BaPbTiSnO6 (P4/nmm)

BaPbTiSnO6 was derived from BaTiO3 (R3m) by replacing 50% of the Ti by Sn in an ordered pattern, then replacing 50% of the Ba by Pb in an ordered pattern, then rearranging the Pb and Ba atoms into a pattern of space group P4/nmm.

PBE: plane-wave DFT (GPAW), gave the structure
PBE0: hybrid DFT (VASP), at the PBE geometry
SevenNet-l3i5+D3(BJ): machine-learned potential, relaxed for itself

Computing times, on virtual CPUs of a shared server
Method | k-points | One run
PBE (GPAW) | 4×4×3 | 4.5 min on 8 CPUs
TPSS (VASP) | 4×4×3 | not given
PBE0 (VASP) | 2×2×2 | not given
SevenNet-l3i5+D3(BJ) | n/a | 1.3 s on 1 CPU
One run is the wall time to compute the 20-atom cell from scratch, at fixed geometry with those k-points, plus any analysis of its bands, orbitals and charges, which differs between methods.

The PBE0 k-mesh misses a band edge, which was reached by a step of 0.37 eV along the PBE bands. Spin-orbit coupling is left out of the properties listed below, though the crystal holds Pb. A review of the runs doubts the band gap from PBE0 (VASP), as the step to a band edge, which was taken from another method's bands, may not hold here.

Property | PBE | PBE0 | SevenNet-l3i5+D3(BJ)
Band gap (eV) | 2.82 | 5.04 | n/a
Formation energy (eV/atom) | −2.209 | n/a | −2.335
Volume per atom (Å³) | 13.50 | n/a | 13.35

In PBE the gap is nearly direct in this ordered cell; the valence edge is mainly O p; the conduction edge is mainly Ti d and Sn s.

At 0 K, SevenNet-l3i5+D3(BJ) finds a vibration that is very soft or unstable.

The crystal is tetragonal, P4/nmm (No. 129, origin choice 1), with a = 5.762 Å, c = 8.134 Å. Its sites are O 2c (1/2, 0, 0.006), 2c (1/2, 0, 0.494), 8j (0.256, 0.244, 0.246); Sn 2c (0, 1/2, 0.248); Ti 2c (1/2, 0, 0.245); Pb 2a (0, 0, 0); Ba 2b (0, 0, 1/2). Ti has 6 O at 1.95 to 2.03 Å; Sn has 6 O at 2.06 to 2.10 Å.